Relaxed structures: EuPd5

In EuPd5, a fraction x of the Eu atoms was replaced by La. Every composition used one cell of 12 atoms with 2 of these sites, and the atoms and the lattice relaxed.

EuPd5 (Cmmm), spin-polarized, relaxed in PBEsol (VASP):
{"group": "Cmmm", "cell": {"a": 5.285, "b": 9.148, "c": 4.385}, "sites": [["Eu", "2a", 0, 0, 0], ["Pd", "2c", 0, 0.5, 0.5], ["Pd", "4f", 0.25, 0.25, 0.5], ["Pd", "4i", 0, 0.3333, 0]]}

LaPd5 (Cmmm), relaxed in PBEsol (VASP):
{"group": "Cmmm", "cell": {"a": 5.301, "b": 9.187, "c": 4.413}, "sites": [["La", "2a", 0, 0, 0], ["Pd", "2c", 0, 0.5, 0.5], ["Pd", "4f", 0.25, 0.25, 0.5], ["Pd", "4i", 0, 0.3333, 0]]}
